Relaxed structures: Fe4Pt4Ni5

In Fe4Pt4Ni5, one Ni atom in 10 (next to 4 Fe and 8 Ni) was replaced by Co or Ga. All runs used one cell of 26 atoms, in which the atoms and the lattice relaxed.

Fe4Pt4Ni5 (P-1), spin-polarized, relaxed in PBEsol:
{"group": "P-1", "cell": {"a": 3.654, "b": 6.874, "c": 6.875, "alpha": 85.95, "beta": 74.59, "gamma": 74.61}, "sites": [["Fe", "2i", 0.1428, 0.0793, 0.6352], ["Fe", "2i", 0.222, 0.6352, 0.9207], ["Ni", "1a", 0, 0, 0], ["Ni", "2i", 0.3194, 0.1393, 0.2221], ["Ni", "2i", 0.4586, 0.2221, 0.8607], ["Pt", "2i", 0.0876, 0.5399, 0.285], ["Pt", "2i", 0.3725, 0.715, 0.5399]]}

Co substituting for Ni (next to 4 Fe and 8 Ni) in Fe4Pt4Ni5 (P-1), 1 in 10, spin-polarized, relaxed in PBEsol:
{"group": "P-1", "cell": {"a": 6.859, "b": 6.86, "c": 7.343, "alpha": 74.48, "beta": 74.49, "gamma": 85.89}, "sites": [["Co", "1a", 0, 0, 0], ["Fe", "2i", 0.0798, 0.6391, 0.0705], ["Fe", "2i", 0.08, 0.6358, 0.5708], ["Fe", "2i", 0.361, 0.0799, 0.8896], ["Fe", "2i", 0.3641, 0.0799, 0.3893], ["Ni", "1b", 0, 0, 0.5], ["Ni", "2i", 0.1388, 0.2233, 0.1601], ["Ni", "2i", 0.1389, 0.2237, 0.6588], ["Ni", "2i", 0.2235, 0.861, 0.2295], ["Ni", "2i", 0.2236, 0.8612, 0.7282], ["Pt", "2i", 0.284, 0.4618, 0.8142], ["Pt", "2i", 0.2849, 0.4619, 0.3128], ["Pt", "2i", 0.4618, 0.7162, 0.9556], ["Pt", "2i", 0.4619, 0.715, 0.4556]]}

Ga substituting for Ni (next to 4 Fe and 8 Ni) in Fe4Pt4Ni5 (P-1), 1 in 10, spin-polarized, relaxed in PBEsol:
{"group": "P-1", "cell": {"a": 6.906, "b": 6.907, "c": 7.276, "alpha": 74.73, "beta": 74.72, "gamma": 86.0}, "sites": [["Fe", "2i", 0.0767, 0.6343, 0.572], ["Fe", "2i", 0.0781, 0.6196, 0.0759], ["Fe", "2i", 0.3661, 0.0776, 0.3892], ["Fe", "2i", 0.3808, 0.0772, 0.8856], ["Ga", "1a", 0, 0, 0], ["Ni", "1b", 0, 0, 0.5], ["Ni", "2i", 0.1425, 0.2217, 0.6589], ["Ni", "2i", 0.1432, 0.2229, 0.1587], ["Ni", "2i", 0.2216, 0.8569, 0.7307], ["Ni", "2i", 0.2227, 0.8575, 0.2297], ["Pt", "2i", 0.2869, 0.4582, 0.3155], ["Pt", "2i", 0.2872, 0.456, 0.8125], ["Pt", "2i", 0.4568, 0.7116, 0.9567], ["Pt", "2i", 0.4572, 0.714, 0.4584]]}
